Relaxed structures: CsLiHgSe2

In CsLiHgSe2, a fraction x of the Hg atoms was replaced by Cd. Every composition used one cell of 10 atoms with 2 of these sites, and the atoms and the lattice relaxed.

CsLiHgSe2 (I-4m2), relaxed in PBEsol (VASP):
{"group": "I-4m2", "cell": {"a": 4.359, "c": 14.521}, "sites": [["Cs", "2a", 0, 0, 0], ["Hg", "2d", 0, 0.5, 0.75], ["Li", "2c", 0, 0.5, 0.25], ["Se", "4e", 0, 0, 0.3576]]}

CsLiHgSe2 (started in I-4m2), relaxed in N12 (VASP):
{"group": "F222", "cell": {"a": 6.214, "b": 6.216, "c": 14.795}, "sites": [["Cs", "4a", 0, 0, 0], ["Hg", "4d", 0.25, 0.25, 0.75], ["Li", "4c", 0.25, 0.25, 0.25], ["Se", "8g", 0, 0, 0.3546]]}

CsLiHgSe2 (I-4m2), relaxed in r2SCAN (GPAW):
{"group": "I-4m2", "cell": {"a": 4.425, "c": 14.825}, "sites": [["Cs", "2a", 0, 0, 0], ["Hg", "2c", 0, 0.5, 0.25], ["Li", "2d", 0, 0.5, 0.75], ["Se", "4e", 0, 0, 0.3548]]}

Cs2Li2CdHgSe4 (C222), relaxed in N12 (VASP):
{"group": "C222", "cell": {"a": 6.201, "b": 14.81, "c": 6.2}, "sites": [["Cd", "2d", 0, 0, 0.5], ["Cs", "4k", 0.25, 0.25, 0.7533], ["Hg", "2b", 0, 0.5, 0], ["Li", "2a", 0, 0, 0], ["Li", "2c", 0, 0.5, 0.5], ["Se", "8l", 0.2473, 0.1032, 0.253]]}

Cs2Li2CdHgSe4 (C222), relaxed in r2SCAN (GPAW):
{"group": "C222", "cell": {"a": 6.241, "b": 14.837, "c": 6.241}, "sites": [["Cd", "2d", 0, 0, 0.5], ["Cs", "4k", 0.25, 0.25, 0.7536], ["Hg", "2b", 0, 0.5, 0], ["Li", "2a", 0, 0, 0], ["Li", "2c", 0, 0.5, 0.5], ["Se", "8l", 0.2471, 0.1034, 0.2532]]}

Cs2Li2CdHgSe4 (C222), relaxed in HSE06 (VASP):
{"group": "C222", "cell": {"a": 6.239, "b": 14.915, "c": 6.245}, "sites": [["Cd", "2d", 0, 0, 0.5], ["Cs", "4k", 0.25, 0.25, 0.7531], ["Hg", "2b", 0, 0.5, 0], ["Li", "2a", 0, 0, 0], ["Li", "2c", 0, 0.5, 0.5], ["Se", "8l", 0.2482, 0.1021, 0.252]]}

CsLiCdSe2 (I-4m2), relaxed in PBEsol (VASP):
{"group": "I-4m2", "cell": {"a": 4.349, "c": 14.572}, "sites": [["Cd", "2d", 0, 0.5, 0.75], ["Cs", "2a", 0, 0, 0], ["Li", "2c", 0, 0.5, 0.25], ["Se", "4e", 0, 0, 0.3547]]}

CsLiCdSe2 (I-4m2), relaxed in N12 (VASP):
{"group": "I-4m2", "cell": {"a": 4.377, "c": 14.811}, "sites": [["Cd", "2c", 0, 0.5, 0.25], ["Cs", "2a", 0, 0, 0], ["Li", "2d", 0, 0.5, 0.75], ["Se", "4e", 0, 0, 0.3517]]}
